Relaxed structures: Be4Te3O

In Be4Te3O, every Be atom was replaced by Mg or Zn. Each began in the structure of Be4Te3O, and the atoms and the lattice relaxed within its symmetry.

Be4Te3O (P-43m), relaxed in rVV10 (our DFT code):
{"group": "P-43m", "cell": {"a": 5.248}, "sites": [["Be", "4e", 0.2, 0.2, 0.8], ["O", "1a", 0, 0, 0], ["Te", "3c", 0, 0.5, 0.5]]}

Be4Te3O (P-43m), relaxed in OFR2 (VASP):
{"group": "P-43m", "cell": {"a": 5.201}, "sites": [["Be", "4e", 0.2006, 0.2006, 0.7994], ["O", "1a", 0, 0, 0], ["Te", "3c", 0, 0.5, 0.5]]}

Be4Te3O (P-43m), relaxed in r2SCANh (VASP):
{"group": "P-43m", "cell": {"a": 5.207}, "sites": [["Be", "4e", 0.2, 0.2, 0.8], ["O", "1a", 0, 0, 0], ["Te", "3c", 0, 0.5, 0.5]]}

Mg4Te3O (P-43m), relaxed in PBEsol (VASP):
{"group": "P-43m", "cell": {"a": 5.926}, "sites": [["Mg", "4e", 0.2014, 0.2014, 0.7986], ["O", "1a", 0, 0, 0], ["Te", "3c", 0, 0.5, 0.5]]}

Mg4Te3O (P-43m), relaxed in rVV10 (our DFT code):
{"group": "P-43m", "cell": {"a": 5.993}, "sites": [["Mg", "4e", 0.202, 0.202, 0.798], ["O", "1a", 0, 0, 0], ["Te", "3c", 0, 0.5, 0.5]]}

Mg4Te3O (P-43m), relaxed in OFR2 (VASP):
{"group": "P-43m", "cell": {"a": 5.901}, "sites": [["Mg", "4e", 0.2021, 0.2021, 0.7979], ["O", "1a", 0, 0, 0], ["Te", "3c", 0, 0.5, 0.5]]}

Mg4Te3O (P-43m), relaxed in r2SCANh (VASP):
{"group": "P-43m", "cell": {"a": 5.931}, "sites": [["Mg", "4e", 0.2018, 0.2018, 0.7982], ["O", "1a", 0, 0, 0], ["Te", "3c", 0, 0.5, 0.5]]}

Mg4Te3O (P-43m), relaxed in HSE06 (our DFT code):
{"group": "P-43m", "cell": {"a": 5.941}, "sites": [["Mg", "4e", 0.2017, 0.2017, 0.7983], ["O", "1a", 0, 0, 0], ["Te", "3c", 0, 0.5, 0.5]]}

Zn4Te3O (P-43m), relaxed in rVV10 (our DFT code):
{"group": "P-43m", "cell": {"a": 5.809}, "sites": [["O", "1a", 0, 0, 0], ["Te", "3c", 0, 0.5, 0.5], ["Zn", "4e", 0.2099, 0.2099, 0.7901]]}
